Crystal record: U4Ir4TlIn (P4/m)

U4Ir4TlIn was derived from U2Ir2In (P4/mbm) by replacing 50% of the In by Tl in an ordered pattern.

PBEsol: plane-wave DFT, gave the structure
HSE06: hybrid DFT, at the PBEsol geometry

Computing times, on virtual CPUs of a shared AMD EPYC server
Method | k-points | One run
PBEsol | 5×5×10 | 1.9 min on 2 CPUs
r2SCAN | 5×5×10 | 1.7 min on 4 CPUs
HISS | 5×5×10 | 20 min on 16 CPUs
HSE06 | 5×5×10 | 17 min on 16 CPUs
One run is the wall time to compute the 10-atom cell from scratch, at fixed geometry with those k-points, plus any analysis of its bands, orbitals and charges, which differs between methods.

In compounds of U, Np and Pu the orbital moment opposes the spin and is usually the larger, so a spin moment doesn't compare with a measured moment. Several 5f metals to which DFT gives moments, such as δ-Pu and UAl2, really have no magnetic order. Spin-orbit coupling is strong in a 5f shell, and a method leaves it out unless its name or settings say otherwise. Spin-orbit coupling splits 5f bands by about 1 eV, so the gaps, masses and densities of states of a method without it are rough. PBEsol: Without a Hubbard U, the 5f levels lie too near the Fermi level, and PBEsol's volumes for magnetic 5f compounds are typically 4 to 5% below the measured ones. HSE06: A partly filled 5f shell can settle in one of several states, which need not be the lowest, nor the same in every cell. HSE06 tends to make a metal's bands too wide and its moments too large, so a GGA is often nearer to measurement. The density of states is a broadened average over interpolated bands, and can be 20% or more from the value at the Fermi level itself. Bulk U4Ir4TlIn was computed with parallel spins. At its relaxed geometry under PBEsol, the lower of two antiparallel starts ends within 15 meV per magnetic atom, so the true order is left open.

{"space_group": "P4/m (No. 83)", "abc_angstrom": [7.652, 7.652, 3.432], "angles": [90, 90, 90], "sites": [["Tl", "1c", 0.5, 0.5, 0], ["In", "1a", 0, 0, 0], ["Ir", "4j", 0.3628, 0.1308, 0], ["U", "4k", 0.166, 0.3313, 0.5]]}

At 0 K, the machine-learned potential PET-OMat-S finds no imaginary vibration in a supercell of 20 atoms.

Method | Formation energy (eV/atom) | Spin moment per atom (μB) | Volume per atom (Å³) | Density of states within 0.4 eV of E_F (states/eV per atom)
PBEsol | −0.287 | 0.24 | 20.09 | 2.20
HSE06 | n/a | 0.84 | n/a | 0.60

It has no band gap in PBEsol, and the states at the Fermi level are mainly U f. It has none in HISS or HSE06 either. The machine-learned potential PET-OMat-S disagrees on the formation energy, giving −0.415 eV/atom.